Relaxed structures from a DFT study of interstitial C in WS2 (P63/mmc)

They can include metastable forms and reference structures, such as a clean host or a free molecule. Learned potentials proposed many of the starting structures, and made any amorphous part.

A periodic cell (CS36W18, charge +2), relaxed in r2SCAN+rVV10:
55
Lattice="9.5115 0 0 4.7557 8.2372 0 0 0 12.4942" pbc="T T T"
S 1.595 0.92 1.549
S 3.185 3.665 1.548
S 6.35 3.668 1.542
S 4.767 6.411 1.548
S 7.936 6.417 1.55
S 11.111 6.412 1.549
S 4.764 0.92 1.551
S 7.932 0.914 1.551
S 9.525 3.669 1.554
W 3.173 1.831 3.108
W 6.338 1.836 3.102
W 9.514 1.826 3.102
W 4.762 4.575 3.106
W 7.923 4.581 3.1
W 11.11 4.579 3.105
W 6.343 7.322 3.108
W 9.518 7.318 3.108
W 12.691 7.312 3.11
S 7.925 0.913 4.644
S 9.52 3.681 4.644
S 1.592 0.922 4.664
S 4.765 0.92 4.662
S 3.186 3.667 4.665
S 6.352 3.671 4.663
S 4.771 6.405 4.668
S 7.935 6.413 4.663
S 11.109 6.409 4.667
S 8.979 2.11 7.08
S 6.208 1.85 7.828
S 11.108 4.543 7.819
S 4.737 4.565 7.827
S 7.849 4.648 7.826
S 9.493 7.32 7.845
S 12.702 7.298 7.812
S 3.155 1.791 7.897
S 6.359 7.328 7.877
C 9.836 1.627 8.355
W 7.958 0.974 9.284
W 9.484 3.607 9.313
W 4.761 0.902 9.439
W 3.181 3.653 9.406
W 6.322 3.67 9.391
W 4.769 6.389 9.394
W 7.934 6.405 9.428
W 11.107 6.397 9.367
W 1.667 0.852 9.539
S 6.4 1.824 10.929
S 7.947 4.523 10.937
S 11.047 4.543 10.899
S 12.682 7.364 10.881
S 9.471 1.832 10.999
S 3.231 1.861 11.03
S 4.749 4.571 10.969
S 6.332 7.224 11.032
S 9.55 7.279 10.972

A periodic cell (CS36W18), relaxed in r2SCAN+rVV10:
55
Lattice="9.5115 0 0 4.7557 8.2372 0 0 0 12.4942" pbc="T T T"
S 1.521 0.335 0.744
S 4.638 6.379 1.649
S 7.92 6.39 1.643
S 4.659 0.969 1.68
S 7.907 0.964 1.678
S 3.089 3.655 1.686
S 6.279 3.685 1.663
S 9.47 3.659 1.681
S 11.034 6.43 1.655
C 1.519 1.178 2.167
W 6.272 7.409 3.118
W 6.282 1.855 3.23
W 4.677 4.59 3.228
W 7.878 4.592 3.222
W 11.029 4.606 3.24
W 9.452 7.357 3.207
W 12.609 7.351 3.206
W 3.104 1.877 3.307
W 9.447 1.885 3.304
S 4.725 6.463 4.725
S 7.833 6.464 4.721
S 4.722 0.926 4.803
S 7.848 0.92 4.803
S 3.111 3.726 4.824
S 6.284 3.697 4.778
S 9.444 3.734 4.824
S 11.033 6.449 4.776
S 1.52 0.921 4.851
S 3.161 1.845 7.786
S 6.332 1.847 7.791
S 9.502 1.844 7.787
S 4.742 4.578 7.773
S 7.919 4.578 7.773
S 11.087 4.597 7.787
S 6.332 7.328 7.767
S 9.511 7.346 7.778
S 12.661 7.345 7.777
W 1.581 0.926 9.336
W 4.75 0.935 9.347
W 7.922 0.933 9.348
W 3.163 3.68 9.341
W 6.335 3.681 9.344
W 9.507 3.68 9.341
W 4.735 6.412 9.316
W 7.935 6.41 9.316
W 11.09 6.43 9.347
S 6.334 7.279 10.826
S 3.161 1.848 10.899
S 6.332 1.848 10.909
S 9.506 1.847 10.9
S 4.742 4.593 10.899
S 7.922 4.591 10.899
S 11.087 4.594 10.907
S 9.495 7.335 10.903
S 12.678 7.334 10.903

A periodic cell (CS36W18, atomic moments summing to 1.6 μB), relaxed in r2SCAN+rVV10:
55
Lattice="9.5115 0 0 4.7557 8.2372 0 0 0 12.4942" pbc="T T T"
S 1.533 0.92 0.528
S 4.665 0.934 1.69
S 7.895 0.936 1.688
S 3.099 3.647 1.69
S 9.459 3.645 1.688
S 6.279 3.675 1.667
S 4.715 6.444 1.687
S 7.844 6.443 1.687
S 11.035 6.421 1.671
C 1.525 0.938 2.167
W 6.276 1.844 3.234
W 4.693 4.585 3.234
W 7.86 4.586 3.234
W 11.03 4.585 3.236
W 9.444 7.331 3.235
W 12.618 7.333 3.235
W 3.093 1.833 3.291
W 9.458 1.832 3.292
W 6.275 7.346 3.292
S 4.71 0.923 4.806
S 7.849 0.921 4.808
S 3.113 3.691 4.806
S 6.279 3.675 4.787
S 9.447 3.69 4.807
S 4.682 6.41 4.808
S 7.876 6.41 4.807
S 11.034 6.42 4.79
S 1.524 0.929 4.886
S 3.165 1.848 7.769
S 9.498 1.848 7.767
S 6.331 1.852 7.767
S 4.75 4.59 7.768
S 7.913 4.591 7.766
S 11.088 4.598 7.767
S 6.331 7.334 7.767
S 9.507 7.335 7.767
S 12.666 7.334 7.766
W 1.58 0.935 9.323
W 4.759 0.929 9.323
W 7.912 0.93 9.32
W 3.165 3.69 9.323
W 6.337 3.681 9.335
W 9.504 3.691 9.32
W 4.741 6.422 9.322
W 7.929 6.421 9.321
W 11.091 6.426 9.336
S 6.332 1.843 10.892
S 3.185 1.858 10.86
S 9.475 1.863 10.854
S 4.744 4.593 10.892
S 7.92 4.594 10.893
S 11.087 4.591 10.895
S 6.333 7.309 10.854
S 9.502 7.336 10.895
S 12.673 7.338 10.895

A periodic cell (CS36W18, charge -2), relaxed in r2SCAN+rVV10:
55
Lattice="9.5115 0 0 4.7557 8.2372 0 0 0 12.4942" pbc="T T T"
S 1.59 0.907 1.473
S 4.756 0.904 1.475
S 7.923 0.907 1.473
S 3.172 3.658 1.481
S 6.339 3.657 1.483
S 9.512 3.658 1.471
S 4.755 6.397 1.484
S 7.929 6.4 1.476
S 11.092 6.402 1.477
W 3.171 1.819 3.03
W 6.335 1.815 3.032
W 9.509 1.82 3.036
W 4.751 4.564 3.043
W 7.929 4.573 3.03
W 11.089 4.571 3.031
W 6.346 7.309 3.03
W 9.506 7.311 3.042
W 12.672 7.311 3.032
S 1.609 0.895 4.57
S 4.756 0.907 4.607
S 7.91 0.898 4.574
S 6.348 3.648 4.603
S 3.164 3.651 4.605
S 9.512 3.679 4.576
S 4.755 6.406 4.603
S 7.924 6.397 4.605
S 11.095 6.4 4.607
S 9.53 1.844 6.708
S 3.115 1.822 7.919
S 6.391 1.82 7.916
S 7.964 4.542 7.921
S 11.057 4.542 7.922
S 4.756 4.583 7.895
S 9.506 7.323 7.906
S 6.325 7.38 7.921
S 12.695 7.376 7.916
C 9.511 1.837 8.399
W 1.56 0.94 9.542
W 4.757 0.929 9.464
W 7.958 0.939 9.534
W 9.512 3.637 9.541
W 3.173 3.667 9.457
W 6.349 3.664 9.459
W 4.757 6.422 9.46
W 7.917 6.409 9.467
W 11.106 6.412 9.464
S 6.317 1.844 11.036
S 3.195 1.85 11.038
S 4.756 4.58 11.008
S 7.901 4.59 11.038
S 11.123 4.591 11.037
S 6.338 7.303 11.039
S 9.509 7.324 11.005
S 12.679 7.302 11.037
S 9.508 1.834 11.142

A periodic cell (CS36W18, charge -1, atomic moments summing to 0.8 μB), relaxed in r2SCAN+rVV10:
55
Lattice="9.5115 0 0 4.7557 8.2372 0 0 0 12.4942" pbc="T T T"
S 1.525 0.727 0.529
S 4.651 0.948 1.698
S 7.909 0.947 1.697
S 3.096 3.637 1.697
S 9.463 3.639 1.699
S 6.281 3.684 1.681
S 4.712 6.445 1.696
S 11.034 6.43 1.677
S 7.844 6.45 1.694
C 1.525 0.984 2.178
W 6.277 1.845 3.242
W 4.687 4.592 3.244
W 7.868 4.594 3.244
W 11.032 4.59 3.241
W 9.443 7.344 3.24
W 12.618 7.341 3.239
W 3.089 1.833 3.315
W 9.463 1.833 3.312
W 6.273 7.37 3.294
S 4.719 0.924 4.819
S 7.844 0.92 4.819
S 3.111 3.706 4.818
S 6.282 3.682 4.79
S 9.451 3.705 4.816
S 4.683 6.418 4.81
S 7.874 6.422 4.808
S 11.034 6.427 4.792
S 1.523 0.934 4.907
S 3.166 1.847 7.756
S 6.333 1.849 7.765
S 9.496 1.847 7.756
S 4.75 4.586 7.754
S 7.912 4.586 7.754
S 11.087 4.6 7.76
S 6.33 7.331 7.754
S 9.507 7.34 7.761
S 12.665 7.34 7.762
W 1.581 0.935 9.313
W 4.754 0.935 9.319
W 7.919 0.934 9.321
W 3.169 3.685 9.31
W 6.335 3.682 9.326
W 9.5 3.686 9.309
W 4.74 6.418 9.308
W 7.929 6.416 9.307
W 11.09 6.428 9.328
S 6.333 7.302 10.832
S 6.332 1.845 10.889
S 3.175 1.861 10.854
S 9.491 1.865 10.855
S 4.743 4.591 10.884
S 7.921 4.592 10.883
S 11.088 4.588 10.883
S 9.496 7.338 10.886
S 12.677 7.336 10.889

A periodic cell (CS36W18, charge +1, atomic moments summing to 0.9 μB), relaxed in r2SCAN+rVV10:
55
Lattice="9.5115 0 0 4.7557 8.2372 0 0 0 12.4942" pbc="T T T"
S 1.498 0.327 0.752
S 7.926 6.384 1.642
S 4.667 0.966 1.681
S 7.901 0.966 1.678
S 3.089 3.657 1.688
S 6.283 3.683 1.661
S 9.468 3.658 1.681
S 4.637 6.395 1.652
S 11.039 6.427 1.659
C 1.511 1.162 2.169
W 6.278 7.404 3.125
W 6.28 1.856 3.233
W 4.686 4.587 3.224
W 7.875 4.592 3.225
W 11.026 4.603 3.242
W 9.454 7.353 3.209
W 12.61 7.36 3.211
W 3.105 1.878 3.299
W 9.444 1.886 3.307
S 4.727 6.464 4.725
S 7.838 6.462 4.727
S 1.524 0.925 4.849
S 4.717 0.931 4.8
S 7.847 0.926 4.808
S 3.114 3.724 4.821
S 6.282 3.701 4.781
S 9.443 3.73 4.825
S 11.034 6.449 4.777
S 3.162 1.846 7.787
S 6.329 1.847 7.792
S 9.501 1.844 7.789
S 4.741 4.575 7.776
S 7.92 4.577 7.773
S 11.088 4.595 7.787
S 6.331 7.329 7.766
S 9.514 7.347 7.776
S 12.662 7.345 7.778
W 1.584 0.927 9.333
W 4.749 0.932 9.347
W 7.92 0.937 9.345
W 3.16 3.681 9.344
W 6.339 3.682 9.342
W 9.508 3.681 9.339
W 4.736 6.412 9.314
W 7.937 6.412 9.31
W 11.092 6.431 9.343
S 6.34 7.281 10.819
S 3.157 1.841 10.898
S 6.331 1.849 10.905
S 9.503 1.851 10.898
S 4.742 4.594 10.896
S 7.923 4.593 10.896
S 11.084 4.596 10.905
S 9.496 7.333 10.899
S 12.677 7.335 10.898

A periodic cell (CS76W38), relaxed in r2SCAN+rVV10:
115
Lattice="-11.0967 -8.2372 0 -12.6819 5.4914 0 -6.341 0 -12.4942" pbc="T T T"
S -28.578 -2.405 -11.751
S -23.809 -4.565 -10.882
S -20.632 -4.571 -10.86
S -22.248 -1.825 -10.874
S -19.06 -1.835 -10.868
S -15.897 -1.841 -10.855
S -12.73 -1.837 -10.871
S -9.562 -1.823 -10.882
S -23.841 0.916 -10.863
S -20.665 0.911 -10.885
S -17.479 0.917 -10.882
S -14.297 0.908 -10.883
S -11.119 0.923 -10.878
S -19.118 3.633 -10.877
S -15.841 3.631 -10.877
S -17.462 -4.591 -10.813
S -14.33 -4.593 -10.813
S -25.466 -1.798 -10.836
S -7.908 0.949 -10.836
C -15.897 -7.076 -10.328
W -17.478 4.644 -9.389
W -25.394 -3.651 -9.317
W -22.231 -3.656 -9.313
W -19.062 -3.648 -9.285
W -15.895 -3.641 -9.258
W -12.727 -3.65 -9.287
W -23.829 -0.914 -9.3
W -20.654 -0.911 -9.318
W -17.481 -0.903 -9.308
W -14.307 -0.908 -9.309
W -11.14 -0.909 -9.318
W -7.98 -0.905 -9.317
W -22.242 1.833 -9.318
W -19.079 1.825 -9.321
W -15.88 1.825 -9.321
W -12.716 1.834 -9.324
W -9.543 1.833 -9.3
W -17.478 -6.37 -9.191
W -14.312 -6.372 -9.191
S -22.231 -1.827 -7.754
S -9.559 -1.83 -7.758
S -20.656 0.921 -7.76
S -17.48 0.938 -7.759
S -14.3 0.927 -7.758
S -11.141 0.919 -7.757
S -19.044 3.681 -7.8
S -15.914 3.681 -7.799
S -12.719 3.659 -7.758
S -20.657 -4.571 -7.743
S -11.13 -4.571 -7.745
S -17.489 -4.519 -7.677
S -14.298 -4.519 -7.678
S -25.374 -1.852 -7.71
S -19.07 -1.806 -7.745
S -15.895 -1.791 -7.732
S -12.717 -1.809 -7.745
S -7.998 0.894 -7.71
S -15.893 -7.342 -7.645
S -17.418 -6.416 -4.655
S -14.261 -6.409 -4.652
S -11.091 -6.41 -4.674
S -22.182 -3.678 -4.71
S -18.989 -3.664 -4.681
S -12.675 -3.668 -4.653
S -9.499 -3.666 -4.66
S -20.591 -0.919 -4.675
S -17.421 -0.92 -4.654
S -14.259 -0.933 -4.653
S -11.086 -0.938 -4.66
S -7.91 -0.934 -4.655
S -19.008 1.827 -4.654
S -15.849 1.821 -4.658
S -12.681 1.794 -4.689
S -9.49 1.794 -4.688
S -14.28 4.572 -4.683
S -15.835 -3.667 -4.647
S -4.75 -0.924 -4.648
W -20.582 -4.602 -3.155
W -12.685 3.635 -3.156
W -12.669 -7.333 -3.109
W -17.424 -4.583 -3.098
W -14.253 -4.584 -3.087
W -11.084 -4.583 -3.104
W -7.914 -4.584 -3.104
W -22.181 -1.849 -3.132
W -19.012 -1.84 -3.109
W -15.842 -1.839 -3.088
W -12.671 -1.84 -3.091
W -9.499 -1.84 -3.095
W -6.329 -1.841 -3.087
W -17.428 0.908 -3.092
W -14.259 0.902 -3.104
W -11.085 0.902 -3.118
W -7.911 0.901 -3.104
W -4.742 0.906 -3.09
W -15.842 3.652 -3.098
S -11.078 -6.42 -1.561
S -22.181 -3.731 -1.645
S -19.028 -3.676 -1.556
S -20.603 -0.93 -1.56
S -12.669 1.827 -1.563
S -9.501 1.827 -1.563
S -14.238 4.56 -1.557
S -14.246 -6.421 -1.533
S -15.844 -3.671 -1.527
S -12.663 -3.671 -1.529
S -9.499 -3.673 -1.537
S -6.334 -3.675 -1.53
S -17.436 -0.927 -1.533
S -14.255 -0.92 -1.531
S -11.084 -0.916 -1.539
S -7.917 -0.921 -1.532
S -4.739 -0.925 -1.528
S -15.837 1.822 -1.536
S -6.333 1.823 -1.535

A periodic cell (CS76W38, charge -2), relaxed in r2SCAN+rVV10:
115
Lattice="-11.0967 -8.2372 0 -12.6819 5.4914 0 -6.341 0 -12.4942" pbc="T T T"
S -17.437 -4.568 -10.951
S -15.841 -7.329 -10.95
S -23.777 -4.579 -10.894
S -20.619 -4.571 -10.922
S -14.254 -4.572 -10.926
S -25.344 -1.837 -10.912
S -22.192 -1.828 -10.897
S -19.026 -1.813 -10.915
S -15.847 -1.814 -10.913
S -12.683 -1.831 -10.897
S -9.523 -1.845 -10.912
S -23.774 0.911 -10.898
S -20.611 0.912 -10.899
S -17.434 0.915 -10.9
S -14.267 0.913 -10.89
S -11.111 0.907 -10.907
S -7.933 0.908 -10.948
S -19.022 3.646 -10.925
S -15.837 3.647 -10.91
W -17.436 -6.408 -9.389
W -14.262 -6.413 -9.379
W -19.019 -3.656 -9.38
W -15.854 -3.657 -9.38
W -7.931 -0.919 -9.377
W -9.513 1.823 -9.375
W -17.43 4.573 -9.378
W -25.361 -3.663 -9.341
W -22.192 -3.661 -9.341
W -12.68 -3.663 -9.344
W -23.775 -0.917 -9.336
W -20.608 -0.915 -9.338
W -17.437 -0.914 -9.345
W -14.266 -0.917 -9.335
W -11.097 -0.92 -9.341
W -22.193 1.826 -9.337
W -19.022 1.827 -9.344
W -15.852 1.828 -9.335
W -12.681 1.829 -9.333
S -15.837 -7.332 -7.845
S -20.588 -4.586 -7.799
S -17.437 -4.561 -7.847
S -14.283 -4.588 -7.801
S -11.099 -4.577 -7.774
S -25.374 -1.827 -7.785
S -22.189 -1.834 -7.773
S -19.019 -1.843 -7.787
S -15.855 -1.845 -7.786
S -12.68 -1.836 -7.775
S -9.501 -1.826 -7.785
S -20.604 0.916 -7.775
S -17.44 0.913 -7.776
S -14.267 0.913 -7.769
S -11.083 0.916 -7.783
S -7.936 0.905 -7.842
S -19.021 3.677 -7.801
S -15.861 3.668 -7.784
S -12.679 3.662 -7.773
S -17.424 -6.395 -5.704
S -11.116 -6.398 -4.598
S -22.174 -3.665 -4.585
S -12.705 -3.66 -4.584
S -9.503 -3.633 -4.599
S -20.596 -0.92 -4.598
S -17.438 -0.929 -4.582
S -14.275 -0.92 -4.596
S -11.075 -0.893 -4.583
S -12.665 1.841 -4.597
S -19.019 1.865 -4.584
S -15.861 1.855 -4.596
S -14.288 4.599 -4.582
S -14.35 -6.408 -4.527
S -18.971 -3.715 -4.528
S -15.905 -3.715 -4.527
S -7.894 -0.827 -4.529
S -4.785 -0.828 -4.527
S -9.43 1.829 -4.529
C -6.341 1.84 -4.022
W -12.693 -7.302 -3.013
W -20.603 -4.569 -2.991
W -14.274 -4.568 -2.99
W -11.094 -4.562 -3.041
W -7.924 -4.569 -3.041
W -22.196 -1.819 -3.042
W -19.025 -1.833 -3.013
W -15.849 -1.833 -3.012
W -12.677 -1.817 -3.036
W -9.497 -1.815 -3.014
W -6.339 -1.814 -2.99
W -17.436 0.921 -3.035
W -14.267 0.926 -3.045
W -11.087 0.935 -3.014
W -15.864 3.675 -3.012
W -12.686 3.674 -3.036
W -17.438 -4.599 -2.886
W -7.897 0.943 -2.888
W -4.785 0.942 -2.885
S -11.089 -6.388 -1.478
S -9.508 -3.66 -1.478
S -6.341 -3.673 -1.468
S -22.213 -3.639 -1.469
S -12.661 -3.639 -1.468
S -20.618 -0.902 -1.478
S -17.437 -0.903 -1.468
S -14.257 -0.896 -1.477
S -11.097 -0.905 -1.47
S -15.849 1.829 -1.477
S -12.693 1.844 -1.478
S -14.266 4.585 -1.469
S -14.229 -6.381 -1.404
S -19.056 -3.625 -1.404
S -15.821 -3.623 -1.404
S -7.931 -0.945 -1.405
S -4.748 -0.946 -1.404
S -9.551 1.856 -1.405
S -6.342 1.841 -1.274

A periodic cell (CS76W38, charge -1, atomic moments summing to 0.8 μB), relaxed in r2SCAN+rVV10:
115
Lattice="-11.0967 -8.2372 0 -12.6819 5.4914 0 -6.341 0 -12.4942" pbc="T T T"
S -28.58 -2.016 -11.93
S -23.838 -4.561 -10.855
S -20.632 -4.586 -10.854
S -15.896 -1.853 -10.855
S -22.253 -1.828 -10.866
S -19.056 -1.843 -10.867
S -12.73 -1.845 -10.867
S -9.532 -1.819 -10.855
S -23.838 0.907 -10.855
S -20.642 0.93 -10.867
S -17.479 0.936 -10.852
S -14.319 0.928 -10.867
S -11.12 0.92 -10.866
S -17.452 -4.643 -10.797
S -14.339 -4.644 -10.797
S -25.482 -1.818 -10.799
S -7.893 0.927 -10.799
S -19.032 3.707 -10.801
S -15.927 3.707 -10.802
C -15.893 -7.279 -10.286
W -25.408 -3.656 -9.261
W -22.233 -3.662 -9.306
W -19.057 -3.664 -9.285
W -15.894 -3.661 -9.259
W -12.732 -3.665 -9.285
W -23.831 -0.919 -9.285
W -20.65 -0.914 -9.315
W -17.479 -0.912 -9.304
W -14.31 -0.912 -9.31
W -11.139 -0.916 -9.311
W -7.965 -0.911 -9.261
W -22.238 1.829 -9.306
W -19.068 1.838 -9.282
W -15.892 1.838 -9.282
W -12.721 1.831 -9.311
W -9.542 1.826 -9.284
W -17.461 -6.423 -9.16
W -14.328 -6.42 -9.157
W -17.481 4.61 -9.182
S -20.653 -4.572 -7.738
S -11.135 -4.572 -7.738
S -17.487 -4.534 -7.677
S -14.3 -4.531 -7.676
S -6.405 -1.852 -7.682
S -25.365 -1.845 -7.673
S -22.225 -1.831 -7.749
S -19.068 -1.819 -7.747
S -15.892 -1.805 -7.735
S -12.724 -1.819 -7.747
S -9.573 -1.84 -7.737
S -20.66 0.907 -7.746
S -17.48 0.911 -7.735
S -14.297 0.913 -7.745
S -11.145 0.91 -7.747
S -8.006 0.902 -7.673
S -15.872 3.64 -7.684
S -12.704 3.65 -7.737
S -15.894 -7.325 -7.555
S -11.098 -6.399 -4.693
S -22.182 -3.673 -4.697
S -18.993 -3.666 -4.671
S -12.689 -3.646 -4.659
S -9.499 -3.641 -4.674
S -20.584 -0.908 -4.694
S -17.41 -0.91 -4.653
S -18.994 1.845 -4.655
S -12.678 1.809 -4.662
S -9.494 1.808 -4.661
S -14.275 4.571 -4.669
S -17.425 -6.408 -4.634
S -14.272 -6.4 -4.648
S -15.841 -3.658 -4.638
S -14.259 -0.916 -4.639
S -11.089 -0.916 -4.646
S -7.909 -0.914 -4.639
S -4.746 -0.914 -4.633
S -15.841 1.83 -4.641
W -12.674 -7.321 -3.115
W -20.587 -4.584 -3.13
W -17.426 -4.574 -3.081
W -14.256 -4.573 -3.082
W -11.091 -4.565 -3.128
W -7.909 -4.568 -3.125
W -22.181 -1.827 -3.142
W -19.008 -1.828 -3.118
W -15.841 -1.83 -3.076
W -12.672 -1.828 -3.081
W -9.499 -1.828 -3.089
W -6.328 -1.83 -3.076
W -17.425 0.917 -3.084
W -14.257 0.914 -3.081
W -11.086 0.915 -3.092
W -7.914 0.913 -3.079
W -4.745 0.916 -3.074
W -15.84 3.661 -3.081
W -12.679 3.653 -3.129
S -11.092 -6.387 -1.595
S -22.18 -3.687 -1.613
S -20.59 -0.901 -1.592
S -14.241 -6.41 -1.525
S -19.029 -3.653 -1.543
S -15.841 -3.662 -1.515
S -12.658 -3.666 -1.531
S -9.501 -3.674 -1.549
S -6.341 -3.671 -1.529
S -17.44 -0.919 -1.528
S -14.255 -0.914 -1.514
S -11.084 -0.912 -1.523
S -7.919 -0.918 -1.516
S -4.74 -0.918 -1.512
S -15.841 1.83 -1.517
S -12.668 1.843 -1.536
S -9.503 1.843 -1.535
S -6.332 1.834 -1.514
S -14.236 4.582 -1.541

A periodic cell (CS36W18, charge +1, net moment 1 μB), relaxed in HSE06:
55
Lattice="9.5115 0 0 4.7557 8.2372 0 0 0 12.4942" pbc="T T T"
S 1.491 0.321 0.764
S 4.668 0.965 1.693
S 7.902 0.966 1.692
S 3.089 3.658 1.702
S 6.283 3.684 1.674
S 9.467 3.658 1.696
S 4.635 6.398 1.663
S 7.927 6.383 1.654
S 11.039 6.427 1.672
C 1.507 1.157 2.167
W 6.277 7.401 3.123
W 6.278 1.855 3.232
W 4.686 4.589 3.222
W 7.874 4.594 3.225
W 11.023 4.603 3.243
W 9.454 7.35 3.209
W 12.609 7.359 3.211
W 3.1 1.875 3.294
W 9.447 1.884 3.307
S 4.726 6.464 4.712
S 7.839 6.462 4.715
S 1.525 0.922 4.833
S 4.715 0.931 4.785
S 7.847 0.927 4.795
S 3.114 3.723 4.804
S 6.281 3.702 4.768
S 9.442 3.729 4.812
S 11.033 6.449 4.765
S 3.162 1.846 7.799
S 6.33 1.847 7.805
S 9.503 1.844 7.8
S 4.741 4.576 7.79
S 7.921 4.577 7.786
S 11.089 4.594 7.8
S 6.332 7.33 7.778
S 9.515 7.347 7.789
S 12.663 7.345 7.792
W 1.585 0.928 9.335
W 4.75 0.934 9.348
W 7.923 0.938 9.345
W 3.162 3.68 9.346
W 6.34 3.683 9.342
W 9.508 3.68 9.339
W 4.741 6.414 9.316
W 7.936 6.415 9.312
W 11.093 6.432 9.343
S 6.34 7.285 10.816
S 3.156 1.84 10.889
S 6.332 1.85 10.892
S 9.504 1.851 10.888
S 4.743 4.595 10.883
S 7.924 4.595 10.883
S 11.084 4.596 10.892
S 9.496 7.333 10.885
S 12.677 7.335 10.885

A periodic cell (CS36W18), relaxed in HSE06:
55
Lattice="9.5115 0 0 4.7557 8.2372 0 0 0 12.4942" pbc="T T T"
S 1.52 0.329 0.756
S 4.658 0.969 1.692
S 7.906 0.965 1.691
S 3.089 3.655 1.701
S 6.279 3.686 1.676
S 9.47 3.659 1.695
S 4.636 6.379 1.659
S 7.921 6.39 1.655
S 11.034 6.43 1.668
C 1.518 1.174 2.167
W 6.271 7.406 3.116
W 6.28 1.855 3.23
W 4.677 4.591 3.227
W 7.876 4.594 3.222
W 11.028 4.605 3.241
W 9.45 7.355 3.207
W 12.608 7.35 3.206
W 3.099 1.875 3.305
W 9.451 1.883 3.302
S 4.723 6.463 4.713
S 7.834 6.464 4.709
S 1.52 0.918 4.835
S 4.72 0.926 4.79
S 7.848 0.921 4.789
S 3.11 3.725 4.81
S 6.283 3.698 4.765
S 9.444 3.733 4.809
S 11.032 6.449 4.763
S 3.161 1.845 7.798
S 6.333 1.847 7.803
S 9.503 1.844 7.798
S 4.743 4.578 7.786
S 7.921 4.578 7.786
S 11.087 4.597 7.8
S 6.332 7.33 7.779
S 9.512 7.347 7.791
S 12.661 7.345 7.79
W 1.583 0.927 9.337
W 4.751 0.937 9.347
W 7.924 0.935 9.348
W 3.164 3.68 9.342
W 6.337 3.682 9.343
W 9.508 3.679 9.342
W 4.739 6.414 9.317
W 7.934 6.413 9.317
W 11.091 6.43 9.346
S 6.334 7.283 10.822
S 3.16 1.848 10.889
S 6.333 1.848 10.895
S 9.507 1.847 10.89
S 4.743 4.594 10.886
S 7.922 4.592 10.886
S 11.087 4.593 10.893
S 9.495 7.335 10.889
S 12.679 7.334 10.889

A periodic cell (CS36W18, charge -1, net moment 1 μB), relaxed in HSE06:
55
Lattice="9.5115 0 0 4.7557 8.2372 0 0 0 12.4942" pbc="T T T"
S 1.523 0.723 0.542
S 4.649 0.948 1.713
S 7.909 0.947 1.712
S 3.095 3.635 1.713
S 9.463 3.637 1.715
S 6.281 3.683 1.696
S 4.711 6.445 1.709
S 11.034 6.429 1.693
S 7.844 6.45 1.708
C 1.524 0.983 2.181
W 6.276 1.844 3.243
W 4.685 4.591 3.245
W 7.867 4.594 3.244
W 11.03 4.59 3.244
W 9.442 7.343 3.242
W 12.616 7.339 3.241
W 3.085 1.831 3.315
W 9.465 1.831 3.314
W 6.272 7.372 3.291
S 4.718 0.924 4.807
S 7.844 0.92 4.806
S 3.11 3.705 4.806
S 6.281 3.682 4.777
S 9.45 3.705 4.804
S 4.683 6.418 4.797
S 7.873 6.422 4.796
S 11.034 6.427 4.781
S 1.523 0.931 4.896
S 3.166 1.847 7.767
S 6.334 1.849 7.776
S 9.498 1.846 7.767
S 4.751 4.587 7.766
S 7.913 4.587 7.765
S 11.087 4.6 7.772
S 6.331 7.333 7.764
S 9.508 7.34 7.772
S 12.665 7.34 7.774
W 1.582 0.936 9.312
W 4.754 0.937 9.317
W 7.922 0.936 9.319
W 3.17 3.684 9.309
W 6.337 3.682 9.323
W 9.502 3.685 9.307
W 4.744 6.42 9.307
W 7.927 6.418 9.306
W 11.091 6.428 9.325
S 3.174 1.861 10.845
S 9.492 1.865 10.845
S 6.333 7.305 10.825
S 6.333 1.845 10.872
S 4.743 4.592 10.867
S 7.922 4.593 10.866
S 11.088 4.587 10.866
S 9.496 7.338 10.87
S 12.678 7.336 10.872

A periodic cell (CS36W18, charge -2), relaxed in HSE06:
55
Lattice="9.5115 0 0 4.7557 8.2372 0 0 0 12.4942" pbc="T T T"
S 1.588 0.908 1.484
S 4.755 0.904 1.487
S 7.923 0.907 1.484
S 3.172 3.658 1.494
S 6.338 3.656 1.495
S 9.512 3.656 1.483
S 4.755 6.397 1.495
S 7.928 6.4 1.488
S 11.092 6.401 1.489
W 3.168 1.817 3.03
W 6.335 1.813 3.031
W 9.507 1.819 3.037
W 4.751 4.564 3.042
W 7.928 4.57 3.03
W 11.087 4.568 3.031
W 6.344 7.31 3.03
W 9.505 7.31 3.04
W 12.671 7.311 3.032
S 1.606 0.895 4.563
S 4.755 0.907 4.59
S 7.91 0.898 4.566
S 6.348 3.647 4.588
S 3.164 3.65 4.59
S 9.512 3.677 4.567
S 4.754 6.406 4.588
S 7.923 6.397 4.589
S 11.095 6.399 4.59
S 9.531 1.844 6.715
S 3.115 1.822 7.934
S 6.393 1.821 7.931
S 7.966 4.541 7.936
S 11.057 4.541 7.936
S 4.757 4.583 7.911
S 9.507 7.324 7.92
S 6.325 7.382 7.936
S 12.696 7.379 7.931
C 9.511 1.836 8.399
W 1.557 0.942 9.543
W 4.759 0.93 9.464
W 7.962 0.942 9.535
W 9.514 3.633 9.541
W 3.174 3.668 9.459
W 6.35 3.665 9.46
W 4.759 6.423 9.462
W 7.918 6.41 9.467
W 11.107 6.413 9.464
S 6.317 1.845 11.024
S 3.195 1.851 11.026
S 4.757 4.581 10.996
S 7.903 4.59 11.025
S 11.123 4.591 11.024
S 6.339 7.304 11.026
S 9.51 7.324 10.993
S 12.68 7.303 11.025
S 9.508 1.834 11.132
